Relaxed structures: La3YS6

Biaxial strain was applied to La3YS6 in the (11-20) plane. Positive strain is tensile. The atoms and the rest of the lattice relaxed, so that the only stress is the imposed one.

La3YS6 (P3m1), relaxed in GAM (VASP):
{"group": "P3m1", "cell": {"a": 4.584, "c": 14.734}, "sites": [["La", "1a", 0, 0, 0.8767], ["La", "1c", "2/3", "1/3", 0.1248], ["La", "1c", "2/3", "1/3", 0.6107], ["S", "1a", 0, 0, 0.1871], ["S", "1a", 0, 0, 0.6744], ["S", "1b", "1/3", "2/3", 0.006], ["S", "1b", "1/3", "2/3", 0.4936], ["S", "1c", "2/3", "1/3", 0.3322], ["S", "1c", "2/3", "1/3", 0.8215], ["Y", "1a", 0, 0, 0.373]]}

La3YS6 (P3m1), -0.5% biaxial strain in the (11-20) plane, relaxed in r2SCAN (our DFT code):
{"group": "Cm", "cell": {"a": 7.902, "b": 4.613, "c": 14.238, "beta": 90.0}, "sites": [["La", "2a", 0.0006, 0, 0.8779], ["La", "2a", 0.1653, 0.5, 0.6106], ["La", "2a", 0.1664, 0.5, 0.1245], ["S", "2a", 0.0004, 0, 0.6735], ["S", "2a", 0.0017, 0, 0.1856], ["S", "2a", 0.1654, 0.5, 0.8205], ["S", "2a", 0.1665, 0.5, 0.3334], ["S", "2a", 0.3318, 0, 0.493], ["S", "2a", 0.3334, 0, 0.0046], ["Y", "2a", 0.0017, 0, 0.3765]]}

La3YS6 (P3m1), -0.5% biaxial strain in the (11-20) plane, relaxed in PBEsol (our DFT code):
{"group": "Cm", "cell": {"a": 7.859, "b": 4.588, "c": 13.683, "beta": 90.0}, "sites": [["La", "2a", 0.0006, 0, 0.8789], ["La", "2a", 0.1655, 0.5, 0.6082], ["La", "2a", 0.1664, 0.5, 0.1235], ["S", "2a", 0.0005, 0, 0.6712], ["S", "2a", 0.0016, 0, 0.184], ["S", "2a", 0.1655, 0.5, 0.8213], ["S", "2a", 0.1663, 0.5, 0.3369], ["S", "2a", 0.3321, 0, 0.4926], ["S", "2a", 0.3334, 0, 0.0045], ["Y", "2a", 0.0014, 0, 0.3789]]}

La3YS6 (P3m1), -0.5% biaxial strain in the (11-20) plane, relaxed in GAM (VASP):
{"group": "Cm", "cell": {"a": 7.901, "b": 4.612, "c": 14.658, "beta": 90.0}, "sites": [["La", "2a", 0.0007, 0, 0.8767], ["La", "2a", 0.1649, 0.5, 0.6107], ["La", "2a", 0.1665, 0.5, 0.1247], ["S", "2a", 0.0017, 0, 0.1868], ["S", "2a", 0.1656, 0.5, 0.8215], ["S", "2a", 0.167, 0.5, 0.3325], ["S", "2a", 0.331, 0, 0.4936], ["S", "2a", 0.3335, 0, 0.0059], ["S", "2a", 0.4999, 0.5, 0.6742], ["Y", "2a", 0.0024, 0, 0.3733]]}

La3YS6 (P3m1), -1% biaxial strain in the (11-20) plane, relaxed in r2SCAN (our DFT code):
{"group": "Cm", "cell": {"a": 7.862, "b": 4.64, "c": 14.167, "beta": 90.0}, "sites": [["La", "2a", 0.0012, 0, 0.878], ["La", "2a", 0.1641, 0.5, 0.6104], ["La", "2a", 0.1662, 0.5, 0.1244], ["S", "2a", 0.0008, 0, 0.6731], ["S", "2a", 0.0033, 0, 0.1854], ["S", "2a", 0.1642, 0.5, 0.8207], ["S", "2a", 0.1662, 0.5, 0.3338], ["S", "2a", 0.3305, 0, 0.4929], ["S", "2a", 0.3335, 0, 0.0045], ["Y", "2a", 0.0033, 0, 0.3767]]}

La3YS6 (P3m1), -1% biaxial strain in the (11-20) plane, relaxed in PBEsol (our DFT code):
{"group": "Cm", "cell": {"a": 7.82, "b": 4.615, "c": 13.615, "beta": 90.0}, "sites": [["La", "2a", 0.0011, 0, 0.879], ["La", "2a", 0.1645, 0.5, 0.6079], ["La", "2a", 0.1662, 0.5, 0.1234], ["S", "2a", 0.0011, 0, 0.6708], ["S", "2a", 0.0031, 0, 0.1837], ["S", "2a", 0.1642, 0.5, 0.8217], ["S", "2a", 0.1658, 0.5, 0.3374], ["S", "2a", 0.3311, 0, 0.4926], ["S", "2a", 0.3335, 0, 0.0045], ["Y", "2a", 0.0026, 0, 0.3791]]}

La3YS6 (P3m1), -1% biaxial strain in the (11-20) plane, relaxed in GAM (VASP):
{"group": "Cm", "cell": {"a": 7.861, "b": 4.64, "c": 14.584, "beta": 90.0}, "sites": [["La", "2a", 0.0015, 0, 0.8767], ["La", "2a", 0.1633, 0.5, 0.6107], ["La", "2a", 0.1663, 0.5, 0.1247], ["S", "2a", 0.0035, 0, 0.1866], ["S", "2a", 0.1644, 0.5, 0.8216], ["S", "2a", 0.1671, 0.5, 0.3327], ["S", "2a", 0.329, 0, 0.4936], ["S", "2a", 0.3336, 0, 0.0058], ["S", "2a", 0.5, 0.5, 0.674], ["Y", "2a", 0.0046, 0, 0.3734]]}

La3YS6 (P3m1), -1.5% biaxial strain in the (11-20) plane, relaxed in r2SCAN (our DFT code):
{"group": "Cm", "cell": {"a": 7.823, "b": 4.668, "c": 14.095, "beta": 90.0}, "sites": [["La", "2a", 0.0018, 0, 0.8781], ["La", "2a", 0.1629, 0.5, 0.6102], ["La", "2a", 0.1659, 0.5, 0.1243], ["S", "2a", 0.0014, 0, 0.6728], ["S", "2a", 0.005, 0, 0.1851], ["S", "2a", 0.1629, 0.5, 0.821], ["S", "2a", 0.1658, 0.5, 0.3343], ["S", "2a", 0.3294, 0, 0.4929], ["S", "2a", 0.3336, 0, 0.0045], ["Y", "2a", 0.0047, 0, 0.3769]]}

La3YS6 (P3m1), -1.5% biaxial strain in the (11-20) plane, relaxed in PBEsol (our DFT code):
{"group": "Cm", "cell": {"a": 7.78, "b": 4.642, "c": 13.546, "beta": 90.0}, "sites": [["La", "2a", 0.0017, 0, 0.8792], ["La", "2a", 0.1635, 0.5, 0.6076], ["La", "2a", 0.1659, 0.5, 0.1233], ["S", "2a", 0.0018, 0, 0.6703], ["S", "2a", 0.0047, 0, 0.1833], ["S", "2a", 0.163, 0.5, 0.822], ["S", "2a", 0.1653, 0.5, 0.338], ["S", "2a", 0.3302, 0, 0.4925], ["S", "2a", 0.3336, 0, 0.0045], ["Y", "2a", 0.0037, 0, 0.3794]]}

La3YS6 (P3m1), -1.5% biaxial strain in the (11-20) plane, relaxed in GAM (VASP):
{"group": "Cm", "cell": {"a": 7.821, "b": 4.667, "c": 14.51, "beta": 90.0}, "sites": [["La", "2a", 0.0022, 0, 0.8767], ["La", "2a", 0.1617, 0.5, 0.6107], ["La", "2a", 0.1661, 0.5, 0.1247], ["S", "2a", 0.0001, 0, 0.6738], ["S", "2a", 0.0051, 0, 0.1863], ["S", "2a", 0.1633, 0.5, 0.8217], ["S", "2a", 0.1671, 0.5, 0.333], ["S", "2a", 0.3274, 0, 0.4936], ["S", "2a", 0.3338, 0, 0.0057], ["Y", "2a", 0.0065, 0, 0.3736]]}

La3YS6 (P3m1), -1.5% biaxial strain in the (11-20) plane, other dimensions held, relaxed in r2SCAN (our DFT code):
{"group": "Cm", "cell": {"a": 7.823, "b": 4.585, "c": 14.095, "beta": 90.0}, "sites": [["La", "2a", 0.0007, 0, 0.8788], ["La", "2a", 0.165, 0.5, 0.6097], ["La", "2a", 0.1664, 0.5, 0.1237], ["S", "2a", 0.0007, 0, 0.6735], ["S", "2a", 0.0023, 0, 0.1857], ["S", "2a", 0.1649, 0.5, 0.8203], ["S", "2a", 0.1662, 0.5, 0.3336], ["S", "2a", 0.3315, 0, 0.4927], ["S", "2a", 0.3335, 0, 0.0043], ["Y", "2a", 0.002, 0, 0.3776]]}

La3YS6 (P3m1), -1.5% biaxial strain in the (11-20) plane, other dimensions held, relaxed in PBEsol (our DFT code):
{"group": "Cm", "cell": {"a": 7.78, "b": 4.56, "c": 13.546, "beta": 90.0}, "sites": [["La", "2a", 0.0006, 0, 0.88], ["La", "2a", 0.1653, 0.5, 0.6073], ["La", "2a", 0.1664, 0.5, 0.1226], ["S", "2a", 0.0009, 0, 0.6713], ["S", "2a", 0.0023, 0, 0.1839], ["S", "2a", 0.1649, 0.5, 0.8212], ["S", "2a", 0.1659, 0.5, 0.3371], ["S", "2a", 0.3319, 0, 0.4924], ["S", "2a", 0.3335, 0, 0.0043], ["Y", "2a", 0.0016, 0, 0.3799]]}

La3YS6 (P3m1), -1.5% biaxial strain in the (11-20) plane, other dimensions held, relaxed in GAM (VASP):
{"group": "Cm", "cell": {"a": 7.821, "b": 4.584, "c": 14.51, "beta": 90.0}, "sites": [["La", "2a", 0.001, 0, 0.8777], ["La", "2a", 0.1645, 0.5, 0.6103], ["La", "2a", 0.1664, 0.5, 0.124], ["S", "2a", 0.0002, 0, 0.6745], ["S", "2a", 0.0024, 0, 0.1867], ["S", "2a", 0.1651, 0.5, 0.8211], ["S", "2a", 0.1667, 0.5, 0.3325], ["S", "2a", 0.3306, 0, 0.4934], ["S", "2a", 0.3335, 0, 0.0054], ["Y", "2a", 0.0028, 0, 0.3744]]}
